Relaxed structures: BiRuO3

Biaxial strain was applied to BiRuO3 in the (0001) plane. Positive strain is tensile. Indices refer to the conventional cell of the ordered crystal (R3c). The atoms and the rest of the lattice relaxed, so that the only stress is the imposed one.

BiRuO3 (R3c), +1% biaxial strain in the (0001) plane, relaxed in PBEsol (VASP):
{"group": "R3c", "cell": {"a": 5.792, "c": 12.282}, "sites": [["Bi", "6a", 0, 0, 0.0254], ["O", "18b", 0.0321, 0.4232, 0.0418], ["Ru", "6a", 0, 0, 0.2721]]}

BiRuO3 (R3c), +2% biaxial strain in the (0001) plane, relaxed in PBEsol (VASP):
{"group": "R3c", "cell": {"a": 5.85, "c": 12.162}, "sites": [["Bi", "6a", 0, 0, 0.0256], ["O", "18b", 0.0311, 0.422, 0.0418], ["Ru", "6a", 0, 0, 0.2721]]}
